Relaxed structures: Hf2Zr3Se4Te6

Sheets with different numbers of layers were taken from layered Hf2Zr3Se4Te6, stacked as in the bulk. Each sheet stands free in vacuum, and its atoms and in-plane lattice relaxed.

Hf2Zr3Se4Te6 (Cm), relaxed in rVV10:
{"group": "Cm", "cell": {"a": 24.347, "b": 3.915, "c": 9.513, "beta": 103.11}, "sites": [["Hf", "2a", 0.1987, 0, 0.5998], ["Hf", "2a", 0.4033, 0, 0.2013], ["Se", "2a", 0.0157, 0.5, 0.2171], ["Se", "2a", 0.1182, 0, 0.0162], ["Se", "2a", 0.1833, 0.5, 0.3942], ["Se", "2a", 0.2151, 0.5, 0.8058], ["Te", "2a", 0.0784, 0, 0.5717], ["Te", "2a", 0.2786, 0, 0.1617], ["Te", "2a", 0.32, 0, 0.6301], ["Te", "2a", 0.3814, 0.5, 0.9713], ["Te", "2a", 0.4194, 0.5, 0.4306], ["Te", "2a", 0.4817, 0, 0.7782], ["Zr", "2a", 0.0068, 0, 0.0149], ["Zr", "2a", 0.1048, 0.5, 0.8116], ["Zr", "2a", 0.2945, 0.5, 0.3954]]}

A sheet of Hf2Zr3Se4Te6 (Cm), 1 layer, relaxed in r2SCAN+D3(BJ):
15
Lattice="17.0269 -0.0105 0 -0.4446 3.8761 0 0 0 16.643" pbc="T T F"
Te 8.874 1.018 6.298
Te 12.182 3.361 6.436
Se 5.308 2.572 6.734
Se 2.243 0.257 6.852
Se 15.752 1.807 6.853
Zr 9.795 3.087 8.118
Hf 6.695 0.768 8.174
Hf 13.498 1.548 8.238
Zr 0.028 0.003 8.338
Zr 3.151 2.325 8.298
Se 7.598 2.835 9.633
Te 11.15 1.279 9.923
Te 4.579 0.525 10.108
Te 14.291 3.603 10.093
Te 0.934 2.071 10.189

A sheet of Hf2Zr3Se4Te6 (Cm), 1 layer, relaxed in rVV10:
15
Lattice="17.1479 -0.0029 0 -0.446 3.8885 0 0 0 16.643" pbc="T T F"
Te 8.946 1.026 6.291
Te 12.242 3.374 6.41
Se 5.359 2.585 6.702
Se 2.26 0.259 6.79
Se 15.853 1.818 6.794
Hf 6.741 0.773 8.193
Hf 13.598 1.56 8.231
Zr 9.858 3.101 8.159
Zr 0.037 0.004 8.303
Zr 3.174 2.334 8.274
Se 7.649 2.847 9.698
Te 11.253 1.291 9.985
Te 4.591 0.527 10.138
Te 14.413 3.623 10.119
Te 0.939 2.078 10.198

A sheet of Hf2Zr3Se4Te6 (Cm), 2 layers, relaxed in r2SCAN+D3(BJ):
30
Lattice="17.0295 -0.0064 0 -0.4438 3.8687 0 0 0 23.2523" pbc="T T F"
Te 8.906 1.022 6.387
Te 12.134 3.352 6.425
Se 15.738 1.805 6.74
Se 2.301 0.264 6.77
Se 5.393 2.578 6.768
Zr 0.05 0.006 8.204
Hf 13.513 1.55 8.181
Zr 3.184 2.325 8.248
Zr 9.815 3.086 8.219
Hf 6.729 0.772 8.251
Se 7.62 2.834 9.737
Te 11.23 1.288 9.978
Te 14.343 3.605 10
Te 4.555 0.523 10.098
Te 0.927 2.066 10.059
Te 15.657 1.796 13.081
Te 2.262 0.26 13.185
Se 8.95 1.027 13.308
Se 12.095 3.347 13.323
Se 5.366 2.575 13.397
Zr 6.747 0.774 14.822
Hf 13.407 1.538 14.84
Zr 9.865 3.091 14.764
Hf 3.193 2.326 14.93
Zr 16.511 3.854 14.926
Se 14.255 3.595 16.345
Te 11.204 1.285 16.641
Te 4.523 0.519 16.722
Te 0.892 2.062 16.702
Te 7.662 2.839 16.663

A sheet of Hf2Zr3Se4Te6 (Cm), 2 layers, relaxed in rVV10:
30
Lattice="17.1654 0.0002 0 -0.4458 3.8865 0 0 0 23.2523" pbc="T T F"
Te 8.979 1.03 6.388
Te 12.192 3.367 6.4
Se 2.319 0.266 6.707
Se 15.844 1.817 6.678
Se 5.448 2.594 6.743
Zr 0.054 0.006 8.162
Hf 13.618 1.562 8.17
Zr 3.208 2.337 8.226
Hf 6.776 0.777 8.279
Zr 9.879 3.102 8.269
Se 7.672 2.849 9.814
Te 11.335 1.3 10.042
Te 14.466 3.628 10.019
Te 4.566 0.524 10.132
Te 0.925 2.075 10.063
Te 15.798 1.812 13.082
Te 2.263 0.26 13.168
Se 9.029 1.036 13.23
Se 5.404 2.589 13.331
Se 12.211 3.369 13.287
Zr 9.951 3.11 14.731
Zr 6.82 0.782 14.776
Hf 13.514 1.55 14.859
Hf 3.235 2.34 14.927
Zr 16.641 3.878 14.974
Se 14.365 3.617 16.41
Te 4.591 0.527 16.748
Te 11.273 1.293 16.665
Te 7.727 2.855 16.664
Te 0.932 2.076 16.766
